Relaxed structures from a DFT study of Gd on Si's site in SiO2 (P3221)

They can include metastable forms and reference structures, such as a clean host or a free molecule. Learned potentials proposed many of the starting structures, and made any amorphous part.

A periodic cell (GdO48Si23, charge -1), relaxed in r2SCAN:
72
Lattice="-4.9196 -8.521 0 -9.8392 0 0 0 0 -10.8317" pbc="T T T"
Si -13.399 -6.217 -10.801
Si -6.156 -1.979 -10.76
O -9.5 -2.065 -10.4
O -11.88 -5.952 -10.323
O -6.955 -5.935 -10.177
O -4.679 -1.719 -10.162
O -2.201 -2.546 -9.772
O -9.398 -6.707 -9.704
O -7.125 -2.558 -9.596
O -4.495 -6.607 -9.53
Si -10.926 -6.653 -9.188
Si -8.678 -2.553 -9.087
Si -3.61 -2.21 -9.059
O -11.447 -8.102 -8.864
Si -5.984 -6.355 -8.935
O -9.163 -4.034 -8.607
O -6.477 -7.755 -8.308
O -4.116 -3.537 -8.304
O -3.42 -1.047 -7.972
O -8.999 -1.601 -7.876
O -10.971 -5.7 -7.846
O -6.029 -5.186 -7.812
Si -10.036 -4.491 -7.311
Si -7.389 -8.52 -7.221
Gd -7.797 -0.007 -7.22
Si -5.118 -4.028 -7.13
O -4.063 -6.916 -6.582
O -10.945 -3.329 -6.633
O -6.05 -2.813 -6.597
O -8.344 -7.472 -6.475
O -9.04 -4.984 -6.132
O -1.562 -0.762 -6.129
O -4.254 -4.491 -5.831
O -6.525 -0.417 -5.571
Si -10.902 -2.163 -5.507
Si -8.531 -6.313 -5.383
Si -3.757 -5.971 -5.36
Si -6.003 -1.865 -5.25
O -9.411 -1.911 -4.915
O -12.046 -5.964 -4.845
O -7.122 -5.981 -4.67
O -4.475 -1.815 -4.735
O -9.599 -6.806 -4.28
O -2.031 -2.587 -4.265
O -4.582 -6.472 -4.054
O -6.959 -2.57 -4.119
Si -11.076 -6.543 -3.683
Si -8.478 -2.303 -3.641
Si -3.478 -2.318 -3.588
Si -6.085 -6.414 -3.513
O -9.055 -3.665 -3.007
O -11.63 -7.857 -2.939
O -6.484 -7.87 -2.948
O -4.084 -3.638 -2.883
O -10.934 -5.436 -2.513
O -3.392 -1.159 -2.459
O -8.56 -1.121 -2.529
O -6.105 -5.316 -2.332
Si -10 -4.306 -1.87
Si -7.64 0 -1.805
Si -2.493 0 -1.803
Si -5.079 -4.215 -1.743
O -11.03 -3.205 -1.285
O -13.479 -7.397 -1.084
O -8.316 -7.364 -1.149
O -6.014 -3.084 -1.102
O -9.01 -4.885 -0.728
O -6.713 -0.665 -0.668
O -1.567 -0.652 -0.654
O -4.137 -4.854 -0.602
Si -11.006 -2.111 -0.1
Si -8.403 -6.204 -0.02

A periodic cell (GdO48Si23, charge +1), relaxed in r2SCAN:
72
Lattice="-4.9196 -8.521 0 -9.8392 0 0 0 0 -10.8317" pbc="T T T"
Si -10.775 -2.055 -10.549
O -7.295 -5.996 -10.251
O -12.058 -5.71 -10.235
O -7.181 -2.623 -9.975
O -4.746 -1.766 -10.031
O -9.737 -6.868 -9.769
O -2.219 -2.424 -9.673
O -4.721 -6.461 -9.617
O -9.576 -1.55 -9.468
Si -11.191 -6.544 -9.116
Si -6.249 -6.183 -9.088
Si -3.642 -2.197 -8.95
Si -8.36 -2.559 -8.937
O -12.049 -7.804 -8.689
O -9.008 -3.965 -8.566
O -6.513 -7.555 -8.216
O -6.188 -4.947 -8.064
O -4.004 -3.538 -8.12
O -3.46 -0.972 -7.915
Gd -13.882 -8.154 -7.763
O -10.933 -5.557 -7.84
O -7.959 -1.787 -7.472
Si -9.909 -4.459 -7.293
Si -7.436 -8.448 -7.176
Si -4.925 -4.45 -7.161
O -6.54 -1.659 -7.092
O -4.144 -5.793 -6.639
O -10.646 -3.177 -6.649
O -1.274 -0.659 -6.396
O -8.376 -7.583 -6.23
O -8.885 -5.017 -6.193
O -5.492 -3.682 -5.878
O -13.213 -8.035 -5.757
Si -1.229 -2.081 -5.554
Si -6.207 -2.272 -5.531
Si -13.358 -6.541 -5.259
Si -8.468 -6.268 -5.286
O -2.705 -2.412 -5.032
O -11.98 -5.816 -4.823
O -6.994 -6.022 -4.71
O -7.553 -2.429 -4.712
O -5.1 -1.483 -4.641
O -10.067 -1.894 -4.323
O -9.521 -6.463 -4.095
O -4.529 -6.423 -4.013
Si -3.803 -2.153 -3.876
Si -10.999 -6.071 -3.561
Si -8.64 -2.068 -3.581
Si -6.034 -6.355 -3.462
O -4.189 -3.561 -3.181
O -6.47 -7.733 -2.765
O -11.475 -7.305 -2.651
O -10.97 -4.687 -2.7
O -3.19 -1.217 -2.722
O -8.282 -0.763 -2.716
O -8.722 -3.333 -2.585
O -6.124 -5.173 -2.372
Si -5.07 -4.05 -1.916
Si -12.445 -8.228 -1.768
Si -2.342 -0.209 -1.797
Si -9.758 -4.213 -1.731
O -5.858 -2.76 -1.377
O -9.084 -5.56 -1.203
O -13.53 -7.273 -1.028
O -8.295 -7.995 -0.808
O -1.252 -0.943 -0.831
O -4.183 -4.663 -0.704
O -6.656 -0.447 -0.613
O -10.222 -3.366 -0.441
Si -8.649 -6.607 -0.086
Si -6.089 -1.853 -0.075
Si -3.673 -6.022 -0.008

A periodic cell (GdO48Si23, charge +3), relaxed in r2SCAN:
72
Lattice="-4.9196 -8.521 0 -9.8392 0 0 0 0 -10.8317" pbc="T T T"
Si -8.641 -6.269 -10.791
Si -6.199 -2.172 -10.779
O -12.012 -5.741 -10.191
O -7.249 -5.877 -10.072
O -9.574 -2.123 -10.069
O -4.777 -1.824 -10.125
O -7.106 -3.047 -9.768
O -2.309 -2.699 -9.843
O -9.68 -6.769 -9.651
O -4.686 -6.191 -9.681
Si -3.634 -2.211 -9.056
Si -11.086 -6.357 -9.02
Si -6.166 -6.105 -8.952
Si -8.483 -2.826 -8.966
Gd -9.135 -0.048 -9.033
O -11.89 -7.792 -8.555
O -9.061 -4.189 -8.368
O -6.28 -7.638 -8.3
O -3.282 -0.915 -8.178
O -4.118 -3.417 -8.116
O -8.418 -1.644 -7.911
O -11.096 -5.509 -7.671
O -6.107 -5.081 -7.735
Si -7.388 -8.41 -7.279
O -11.931 -8.001 -7.124
Si -10.034 -4.434 -7.081
Si -4.938 -4.224 -7.012
O -13.32 -7.659 -6.767
O -8.408 -7.361 -6.632
O -10.822 -3.109 -6.624
O -3.925 -5.14 -6.167
O -1.522 -0.594 -6.183
O -5.703 -3.274 -5.96
O -9.212 -5.011 -5.828
Si -13.352 -6.529 -5.485
Si -10.834 -1.962 -5.494
Si -8.553 -6.396 -5.329
O -11.919 -6.513 -4.804
O -7.066 -6.161 -4.763
O -9.409 -1.721 -4.803
O -4.44 -1.3 -4.653
Si -5.583 -2.449 -4.627
O -4.618 -6.997 -4.416
O -2.034 -2.414 -4.31
O -9.457 -7.024 -4.136
O -6.952 -2.138 -3.959
Si -6.004 -6.638 -3.665
Si -3.376 -1.967 -3.603
Si -10.923 -6.69 -3.542
Si -8.517 -2.109 -3.524
O -4.508 -3.287 -3.392
O -8.912 -3.557 -2.939
O -6.466 -7.924 -2.813
O -10.914 -5.306 -2.713
O -5.848 -5.39 -2.64
O -11.442 -7.854 -2.54
O -8.63 -0.961 -2.381
O -3.25 -1.271 -2.183
Si -5.095 -4.141 -2.021
Si -9.97 -4.258 -1.944
Si -12.556 -8.504 -1.58
Si -2.401 -0.009 -1.59
O -10.93 -3.114 -1.321
O -6.01 -3.059 -1.295
O -8.355 -7.47 -0.987
O -3.937 -4.672 -1.022
O -13.472 -7.375 -0.803
O -9.183 -4.974 -0.728
O -1.43 -0.614 -0.413
O -6.984 -0.79 -0.319
Si -3.6 -5.921 -0.071
Si -11.015 -2.191 -0.025

A periodic cell (GdO48Si23, atomic moments summing to 0.9 μB), relaxed in r2SCAN:
72
Lattice="-4.9196 -8.521 0 -9.8392 0 0 0 0 -10.8317" pbc="T T T"
Si -13.413 -6.224 -10.807
Si -6.135 -1.978 -10.784
O -9.509 -2.044 -10.401
O -11.885 -5.967 -10.342
O -6.955 -5.939 -10.18
O -4.671 -1.706 -10.163
O -2.194 -2.548 -9.762
O -9.392 -6.709 -9.71
O -7.108 -2.565 -9.615
O -4.489 -6.611 -9.517
Si -10.916 -6.619 -9.208
Si -8.658 -2.58 -9.14
Si -3.607 -2.207 -9.058
Si -5.99 -6.368 -8.94
O -11.429 -8.076 -8.848
O -9.14 -4.013 -8.56
O -6.475 -7.765 -8.299
O -4.128 -3.54 -8.324
O -9.013 -1.566 -7.954
O -3.421 -1.06 -7.954
O -10.984 -5.672 -7.866
O -6.029 -5.203 -7.809
Si -10.044 -4.484 -7.284
Si -5.122 -4.034 -7.152
Gd -7.734 -0.029 -7.191
Si -2.473 -0.002 -7.211
O -10.939 -3.305 -6.63
O -6.05 -2.823 -6.591
O -8.355 -7.476 -6.472
O -4.054 -6.945 -6.527
O -9.062 -4.994 -6.111
O -1.548 -0.749 -6.117
O -4.236 -4.503 -5.864
Si -10.892 -2.148 -5.489
O -6.481 -0.448 -5.531
Si -8.535 -6.323 -5.372
Si -3.738 -5.945 -5.32
Si -5.971 -1.918 -5.22
O -9.378 -1.913 -4.934
O -12.031 -5.962 -4.828
O -7.121 -5.977 -4.676
O -4.444 -1.839 -4.729
O -9.595 -6.817 -4.263
O -2.002 -2.583 -4.24
O -4.594 -6.494 -4.066
O -6.946 -2.594 -4.103
Si -11.062 -6.542 -3.653
Si -8.47 -2.317 -3.636
Si -3.452 -2.33 -3.564
Si -6.103 -6.427 -3.512
O -6.496 -7.885 -2.958
O -9.054 -3.679 -3.013
O -11.635 -7.861 -2.937
O -4.064 -3.664 -2.891
O -10.936 -5.434 -2.488
O -8.552 -1.136 -2.525
O -3.4 -1.172 -2.436
O -6.089 -5.329 -2.334
Si -9.997 -4.3 -1.863
Si -7.425 -8.516 -1.801
Si -7.647 -0.002 -1.801
Si -5.069 -4.22 -1.748
O -11.016 -3.183 -1.287
O -8.328 -7.344 -1.171
O -13.497 -7.404 -1.088
O -6.003 -3.075 -1.127
O -9.013 -4.862 -0.703
O -6.72 -0.653 -0.651
O -4.141 -4.852 -0.592
O -1.584 -0.63 -0.638
Si -11.028 -2.094 -0.103
Si -8.399 -6.198 -0.032

A periodic cell (GdO48Si23, charge +2, atomic moments summing to 0.8 μB), relaxed in r2SCAN:
72
Lattice="-4.9196 -8.521 0 -9.8392 0 0 0 0 -10.8317" pbc="T T T"
Si -10.775 -2.058 -10.553
O -7.32 -5.979 -10.272
O -12.095 -5.8 -10.204
O -7.171 -2.63 -9.985
O -4.74 -1.759 -10.04
O -9.74 -6.874 -9.737
O -2.207 -2.421 -9.66
O -4.752 -6.504 -9.624
O -9.565 -1.537 -9.47
Si -11.157 -6.488 -9.067
Si -6.285 -6.173 -9.106
Si -3.64 -2.195 -8.957
Si -8.345 -2.559 -8.945
O -8.995 -3.955 -8.55
O -12.04 -7.739 -8.518
O -6.553 -7.547 -8.231
O -6.203 -4.939 -8.087
O -4.006 -3.544 -8.142
O -3.469 -0.982 -7.902
Gd -14.029 -8.192 -7.812
O -10.933 -5.502 -7.808
O -7.96 -1.743 -7.497
Si -9.886 -4.413 -7.26
Si -7.469 -8.437 -7.17
Si -4.946 -4.431 -7.188
O -6.547 -1.637 -7.091
O -4.164 -5.789 -6.667
O -10.625 -3.126 -6.64
O -1.261 -0.612 -6.403
O -8.407 -7.568 -6.232
O -8.879 -4.992 -6.164
O -5.503 -3.68 -5.894
O -13.113 -8.004 -5.835
Si -6.219 -2.273 -5.532
Si -1.226 -2.042 -5.542
Si -13.343 -6.476 -5.305
Si -8.471 -6.26 -5.274
O -2.708 -2.366 -5.044
O -11.969 -5.801 -4.839
O -6.986 -6.037 -4.717
O -7.577 -2.429 -4.732
O -5.115 -1.493 -4.634
O -10.065 -1.85 -4.312
O -9.524 -6.457 -4.085
O -4.531 -6.549 -4.08
Si -3.807 -2.149 -3.878
Si -8.643 -2.088 -3.575
Si -6.032 -6.397 -3.475
Si -10.998 -6.07 -3.549
O -4.167 -3.578 -3.203
O -6.483 -7.754 -2.764
O -11.494 -7.309 -2.66
O -10.996 -4.685 -2.696
O -3.211 -1.228 -2.706
O -8.264 -0.79 -2.711
O -8.733 -3.361 -2.594
O -6.061 -5.207 -2.398
Si -5.044 -4.053 -1.93
Si -12.446 -8.242 -1.769
Si -2.357 -0.224 -1.788
Si -9.776 -4.223 -1.728
O -5.845 -2.767 -1.395
O -9.137 -5.59 -1.206
O -13.549 -7.29 -1.041
O -8.305 -8.012 -0.788
O -1.252 -0.949 -0.831
O -4.171 -4.665 -0.696
O -6.668 -0.442 -0.586
O -10.216 -3.377 -0.427
Si -8.67 -6.62 -0.089
Si -6.078 -1.863 -0.089
Si -3.71 -6.046 -0.022

A periodic cell (GdO108Si53, charge -1), relaxed in r2SCAN:
162
Lattice="7.3794 -4.2605 -10.8317 0 8.521 -10.8317 7.3794 4.2605 10.8317" pbc="T T T"
O 8.227 5.832 -17.34
O 5.816 3.554 -16.938
Si 6.346 2.161 -16.325
O 7.832 2.386 -15.716
O 7.73 6.325 -14.807
Si 8.774 1.941 -14.463
Si 11.09 6.323 -14.509
Si 6.211 6.389 -14.302
O 8.142 0.617 -13.793
O 10.59 4.967 -13.806
O 5.74 4.972 -13.705
O 8.775 3.125 -13.354
O 11.172 7.45 -13.339
O 6.153 7.523 -13.15
Si 9.681 4.278 -12.677
Si 7.202 0 -12.638
Si 4.796 4.27 -12.602
O 6.259 1.133 -11.981
O 8.729 5.379 -11.979
O 3.793 5.332 -11.931
O 13.123 7.81 -11.57
O 8.144 -0.616 -11.484
O 10.63 3.643 -11.527
O 3.213 7.816 -11.467
O 8.166 7.91 -11.469
O 5.739 3.65 -11.448
Si 6.234 2.256 -10.817
Si 3.712 6.46 -10.763
Si 8.679 6.516 -10.835
O 7.712 2.454 -10.212
O 10.142 6.761 -10.196
O 5.181 6.7 -10.138
O 10.179 1.751 -9.726
O 7.675 6.015 -9.675
O 12.625 5.988 -9.747
O 7.832 -2.384 -9.561
O 5.233 1.804 -9.636
O 2.72 5.937 -9.597
Si 8.737 1.998 -9.051
Si 1.158 5.982 -9.134
Si 11.197 6.279 -9.068
Si 3.78 2.043 -8.979
Si 6.229 6.252 -8.999
Si 6.347 -2.159 -8.95
O 3.34 9.079 -8.805
O 10.7 4.902 -8.397
O 8.236 9.148 -8.387
O 8.236 0.649 -8.33
O 5.74 4.883 -8.303
O 13.196 9.229 -8.338
O 8.805 3.158 -7.929
O 0.842 6.957 -7.94
O 6.354 7.393 -7.867
O 11.324 7.425 -7.938
O 6.315 -1.004 -7.817
O 3.835 3.164 -7.817
Si 9.752 4.27 -7.259
Si 7.229 0.155 -7.159
Si 4.738 4.334 -7.157
Gd 2.043 8.518 -7.222
Si 7.295 8.522 -7.22
Si 12.271 8.521 -7.223
O 6.261 1.361 -6.678
O 11.214 1.099 -6.626
O 13.695 5.266 -6.625
O 8.828 5.42 -6.615
O 3.797 5.504 -6.579
O 6.354 9.653 -6.574
O 11.323 9.617 -6.508
O 0.854 3.611 -6.111
O 10.664 3.615 -6.101
O 8.234 7.895 -6.052
O 3.318 -0.643 -6.046
O 5.618 3.746 -5.929
O 8.057 -0.242 -5.82
O 3.335 7.965 -5.635
Si 11.161 2.22 -5.463
Si 3.815 -2.02 -5.376
Si 1.357 2.263 -5.39
Si 6.206 2.345 -5.392
Si 8.8 6.517 -5.43
Si 8.537 -1.719 -5.308
Si 3.844 6.521 -5.29
O 10.098 -1.672 -4.841
O 12.615 2.457 -4.809
O 5.39 6.576 -4.812
O 10.281 6.741 -4.826
O 5.243 -1.727 -4.696
O 2.802 2.509 -4.719
O 7.669 2.569 -4.745
O 10.136 1.747 -4.305
O 12.736 5.984 -4.277
O 5.179 10.343 -4.303
O 5.246 1.72 -4.247
O 7.864 5.961 -4.235
O 10.141 10.279 -4.247
O 2.892 5.857 -4.126
Si 3.807 1.982 -3.563
Si 8.697 2.015 -3.624
Si 13.615 2.005 -3.625
Si 6.374 6.124 -3.639
Si 11.273 6.24 -3.644
Si 8.679 10.526 -3.606
O 8.166 0.647 -2.953
O 13.118 0.611 -2.995
O 5.843 4.747 -2.999
O 10.725 4.876 -2.975
O 8.166 9.132 -2.97
O 3.252 0.614 -2.919
O 8.852 3.122 -2.453
O 13.636 3.128 -2.462
O 6.383 7.237 -2.475
O 11.32 7.37 -2.49
O 8.731 11.663 -2.463
O 3.931 3.083 -2.386
Si 2.304 -0.018 -1.766
Si 12.176 -0.009 -1.839
Si 7.229 0.072 -1.766
Si 4.87 4.259 -1.806
Si 9.79 4.261 -1.805
Si 7.227 8.449 -1.844
O 6.149 9.518 -1.294
O 3.932 5.436 -1.226
O 8.853 5.401 -1.157
O 1.4 1.138 -1.09
O 11.322 1.151 -1.118
O 6.381 1.281 -1.135
O 8.162 7.876 -0.654
O 10.723 3.644 -0.633
O 5.843 3.772 -0.613
Si 6.212 10.652 -0.142
Si 1.397 2.321 0.02
Si 11.273 2.281 0.035
Si 6.374 2.396 0.028
Si 3.806 6.537 -0.05
Si 8.696 6.508 0.015
O 7.733 10.711 0.36
O 2.894 2.664 0.518
O 7.866 2.556 0.621
O 5.244 6.799 0.636
O 12.736 2.54 0.667
O 10.134 6.777 0.696
O 7.668 5.952 1.135
O 10.283 1.781 1.219
O 5.394 1.946 1.204
Si 3.847 2.003 1.681
Si 8.801 2.004 1.82
Si 6.205 6.177 1.782
O 8.062 8.765 2.213
O 5.621 4.776 2.321
O 10.663 4.909 2.492
O 3.798 3.019 2.97
O 8.824 3.104 3.002
O 6.259 7.164 3.065
Si 4.738 4.19 3.548
Si 7.229 8.368 3.548
Si 9.749 4.252 3.648
O 8.802 5.363 4.32
O 5.738 3.641 4.697
Si 6.228 2.271 5.391
O 7.674 2.506 6.067
O 7.715 6.068 6.606

A periodic cell (GdO108Si53, charge +1), relaxed in r2SCAN:
162
Lattice="7.3794 -4.2605 -10.8317 0 8.521 -10.8317 7.3794 4.2605 10.8317" pbc="T T T"
O 5.959 5.024 -19.109
Gd 8.517 4.601 -18.569
O 5.879 3.604 -17.071
O 9.063 4.745 -16.538
Si 8.855 6.233 -16.028
O 7.248 2.364 -15.296
O 7.718 6.337 -14.905
Si 8.553 1.984 -14.45
Si 11.247 6.287 -14.376
Si 6.225 6.357 -14.341
O 5.83 4.889 -13.796
O 10.644 4.921 -13.774
O 8.291 0.576 -13.702
O 8.812 3.127 -13.351
O 11.495 7.262 -13.112
O 6.164 7.432 -13.136
Si 7.196 0.027 -12.653
Si 4.893 4.213 -12.67
Si 9.681 4.286 -12.649
O 6.303 1.224 -12.055
O 3.869 5.332 -12.115
O 8.708 5.408 -12.009
O 3.19 7.783 -11.489
O 7.973 -0.647 -11.413
O 5.771 3.679 -11.416
O 10.565 3.673 -11.441
O 8.137 7.908 -11.434
O 13.244 8.035 -11.26
Si 3.772 6.402 -10.917
Si 6.215 2.248 -10.807
Si 11.072 2.293 -10.781
Si 8.648 6.506 -10.82
Si 13.721 6.631 -10.61
O 5.175 6.64 -10.184
O 10.12 6.71 -10.183
O 7.628 2.375 -10.051
O 2.743 5.753 -9.826
O 5.134 1.711 -9.737
O 7.778 -2.436 -9.581
O 10.136 1.848 -9.55
O 7.655 5.998 -9.648
O 12.607 6.035 -9.616
Si 6.238 -2.112 -9.105
Si 3.671 1.961 -9.113
Si 1.431 5.869 -8.968
Si 6.191 6.212 -9.003
Si 11.137 6.313 -9.005
Si 8.688 2.044 -8.881
O 2.938 9.242 -8.73
O 8.048 9.155 -8.563
O 5.703 4.85 -8.296
O 10.663 5.014 -8.198
O 6.252 -0.901 -8.059
O 8.324 0.68 -8.095
O 3.746 3.122 -7.987
O 11.266 7.578 -7.996
O 6.231 7.379 -7.885
O 8.726 3.265 -7.834
O 1.765 6.614 -7.456
Si 7.17 8.573 -7.337
Si 12.236 8.604 -7.253
Si 4.916 3.94 -7.228
Si 7.438 -0.263 -7.15
Si 9.69 4.327 -7.101
O 3.164 6.958 -7.094
O 13.781 5.372 -6.694
O 6.26 9.726 -6.678
O 8.319 -1.53 -6.593
O 11.15 1.117 -6.615
O 5.949 2.913 -6.551
O 11.342 9.722 -6.556
O 8.775 5.451 -6.402
O 8.176 8.012 -6.205
O 3.293 -0.582 -6.082
O 0.78 3.571 -6.067
O 4.231 4.81 -6.06
O 10.601 3.596 -5.99
O 6.768 0.507 -5.924
Si 3.623 6.224 -5.609
Si 13.45 6.421 -5.509
Si 3.799 -1.945 -5.39
Si 1.322 2.2 -5.402
Si 11.141 2.193 -5.41
Si 8.494 6.666 -5.381
Si 6.41 1.971 -5.338
O 2.805 2.415 -4.821
O 12.629 2.374 -4.812
O 4.772 7.059 -4.834
O 5.228 -1.723 -4.697
O 7.756 2.561 -4.675
O 12.128 5.959 -4.743
O 10.195 -1.589 -4.606
O 2.387 6.014 -4.638
O 9.769 6.97 -4.455
O 7.25 6.274 -4.443
O 5.262 10.259 -4.295
O 10.134 10.317 -4.281
O 10.183 1.661 -4.215
O 5.275 1.808 -4.212
Si 10.975 6.265 -3.662
Si 5.864 6.587 -3.699
Si 8.669 10.577 -3.66
Si 8.737 1.919 -3.554
Si 3.799 2.02 -3.61
Si 13.626 1.993 -3.602
O 8.133 0.541 -2.979
O 10.514 4.861 -3.02
O 5.396 5.203 -3.012
O 8.145 9.212 -2.987
O 3.31 0.65 -2.911
O 13.199 0.64 -2.841
O 3.797 3.188 -2.497
O 13.618 3.216 -2.544
O 11.461 7.254 -2.495
O 6.053 7.719 -2.546
O 8.729 11.726 -2.519
O 8.821 2.963 -2.335
Si 2.331 0.005 -1.804
Si 7.201 0.025 -1.757
Si 9.678 4.21 -1.805
Si 4.66 4.379 -1.833
Si 7.198 8.617 -1.827
Si 12.29 -0.006 -1.678
O 6.344 1.249 -1.168
O 8.666 5.278 -1.166
O 11.206 1.068 -1.144
O 1.44 1.154 -1.089
O 3.667 5.396 -1.073
O 6.598 9.844 -0.962
O 5.722 3.764 -0.775
O 8.063 7.765 -0.775
O 10.706 3.663 -0.681
Si 6.223 2.406 -0.05
Si 11.118 2.245 -0.048
Si 1.366 2.343 -0.008
Si 8.584 6.433 -0.049
O 12.615 2.426 0.542
O 7.668 2.676 0.626
O 2.795 2.796 0.555
O 10.052 6.713 0.554
O 5.19 6.772 0.619
O 10.113 1.811 1.132
O 5.192 1.892 1.083
O 7.613 5.977 1.158
O 7.706 11.146 1.178
Si 3.709 2.057 1.707
Si 8.636 2.042 1.753
Si 6.143 6.182 1.784
O 8.098 8.77 2.288
O 5.588 4.787 2.355
O 10.533 4.853 2.396
O 3.788 3.031 3.005
O 8.749 3.039 3.019
O 6.189 7.217 3.037
Si 4.701 4.217 3.587
Si 9.664 4.227 3.607
Si 7.191 8.342 3.587
O 8.708 5.341 4.269
O 5.674 3.681 4.764
Si 6.222 2.286 5.354
O 7.69 2.528 5.979
O 7.73 6.023 6.641

A periodic cell (GdO108Si53, charge +3), relaxed in r2SCAN:
162
Lattice="7.3794 -4.2605 -10.8317 0 8.521 -10.8317 7.3794 4.2605 10.8317" pbc="T T T"
Gd 7.984 4.172 -18.771
O 6.065 3.599 -17.232
O 9.156 5.337 -17.18
Si 6.318 2.181 -16.375
O 7.716 2.455 -15.632
O 7.754 6.107 -15.21
Si 6.312 6.273 -14.466
Si 8.597 2.044 -14.34
Si 11.261 6.281 -14.316
O 5.899 4.824 -13.888
O 10.572 4.916 -13.806
O 8.055 0.675 -13.704
O 8.635 3.224 -13.254
O 6.386 7.355 -13.28
O 11.417 7.274 -13.059
Si 4.856 4.302 -12.755
Si 7.07 0.038 -12.593
Si 9.63 4.331 -12.617
O 3.962 5.56 -12.285
O 6.15 1.19 -11.958
O 8.724 5.489 -11.97
O 5.632 3.708 -11.467
O 10.582 3.679 -11.482
O 7.954 -0.623 -11.4
O 3.077 7.88 -11.391
O 8.096 7.956 -11.353
O 13.246 8.014 -11.338
Si 3.715 6.451 -10.967
Si 8.58 -1.995 -10.889
Si 6.162 2.334 -10.807
Si 11.098 2.303 -10.823
Si 8.592 6.545 -10.751
Si 13.643 6.582 -10.703
O 7.652 2.568 -10.228
O 5.078 6.739 -10.174
O 10.037 6.762 -10.068
O 2.666 5.633 -10.043
O 7.618 -2.622 -9.675
O 10.086 1.765 -9.69
O 12.535 6.045 -9.668
O 5.234 1.848 -9.575
O 7.547 5.991 -9.649
Si 6.13 -2.194 -9.089
Si 8.626 2.027 -9.057
Si 1.43 5.832 -9.058
Si 3.746 1.988 -8.968
Si 11.083 6.209 -8.987
Si 6.093 6.282 -9.008
O 8.047 0.628 -8.482
O 13.055 9.125 -8.484
O 8.076 9.166 -8.481
O 10.6 4.821 -8.343
O 5.531 4.96 -8.282
O 2.951 9.35 -8.336
O 6.175 7.456 -7.908
O 6.406 -1.291 -7.797
O 3.759 3.101 -7.784
O 8.716 3.077 -7.834
O 1.754 6.737 -7.781
O 11.217 7.311 -7.789
Si 12.156 8.473 -7.255
Si 7.153 8.571 -7.293
Si 7.296 -0.047 -7.238
Si 9.64 4.225 -7.179
Si 4.802 4.132 -7.124
O 3.123 9.303 -6.898
O 13.807 5.348 -6.718
O 11.225 1.214 -6.609
O 8.693 5.389 -6.572
O 6.242 9.729 -6.635
O 11.338 9.583 -6.487
O 6.297 0.913 -6.448
O 8.418 -0.619 -6.218
O 5.902 3.447 -6.179
O 3.234 -0.699 -6.08
O 0.827 3.578 -6.08
O 3.983 5.076 -6.072
O 8.089 7.925 -6.139
O 10.567 3.654 -5.984
Si 8.64 6.569 -5.478
Si 3.796 -2.022 -5.373
Si 6.305 2.117 -5.381
Si 1.318 2.192 -5.416
Si 11.172 2.279 -5.395
Si 8.915 -1.827 -5.308
O 2.816 2.376 -4.844
O 7.772 2.357 -4.782
O 12.655 2.494 -4.8
O 10.082 6.847 -4.833
O 5.251 -1.744 -4.743
Si 4.113 5.85 -4.707
O 5.168 7.082 -4.742
O 10.292 -1.532 -4.588
O 12.541 6.107 -4.501
O 7.629 6.116 -4.26
O 10.241 1.72 -4.194
O 5.276 1.785 -4.176
O 10.156 10.241 -4.241
O 5.285 10.255 -4.217
O 2.736 6.057 -4
Si 11.132 6.32 -3.727
Si 3.772 1.945 -3.625
Si 8.771 1.957 -3.579
Si 13.617 2.003 -3.599
Si 6.24 6.548 -3.627
Si 8.683 10.507 -3.644
O 5.209 5.155 -3.357
O 10.631 4.939 -3.066
O 8.134 9.128 -2.994
O 3.28 0.598 -2.901
O 8.259 0.596 -2.881
O 13.14 0.607 -2.937
O 11.299 7.428 -2.574
O 3.717 3.173 -2.549
O 8.768 3.157 -2.499
O 8.724 11.635 -2.483
O 13.574 3.14 -2.444
O 6.299 7.415 -2.298
Si 4.629 4.323 -1.926
Si 9.703 4.321 -1.891
Si 2.26 -0.012 -1.806
Si 7.246 0.012 -1.763
Si 12.274 0.014 -1.712
Si 7.308 8.576 -1.725
O 1.308 1.159 -1.208
O 6.249 1.16 -1.208
O 3.786 5.443 -1.173
O 8.761 5.45 -1.234
O 11.284 1.145 -1.134
O 5.772 3.72 -0.966
O 6.469 9.763 -1.04
O 10.64 3.695 -0.734
O 8.249 7.922 -0.614
Si 11.092 2.32 -0.054
Si 6.188 2.363 -0.137
Si 8.694 6.497 0
O 2.625 2.56 0.623
O 7.611 2.59 0.576
O 12.535 2.637 0.647
O 10.136 6.694 0.676
O 5.181 6.761 0.65
O 5.098 1.975 1.021
O 7.64 11.077 1.026
O 10.077 1.817 1.09
O 7.634 5.967 1.098
Si 8.607 2.036 1.731
Si 3.697 2.206 1.758
Si 6.192 6.185 1.778
O 8.121 8.717 2.229
O 5.667 4.778 2.372
O 10.64 4.843 2.487
O 8.712 3.103 2.933
O 3.751 3.199 2.997
O 6.235 7.199 3.041
Si 9.665 4.207 3.61
Si 4.764 4.303 3.626
Si 7.253 8.332 3.552
O 8.701 5.314 4.276
O 5.66 3.67 4.808
Si 6.226 2.28 5.405
O 7.712 2.484 5.999
O 7.728 6.056 6.647
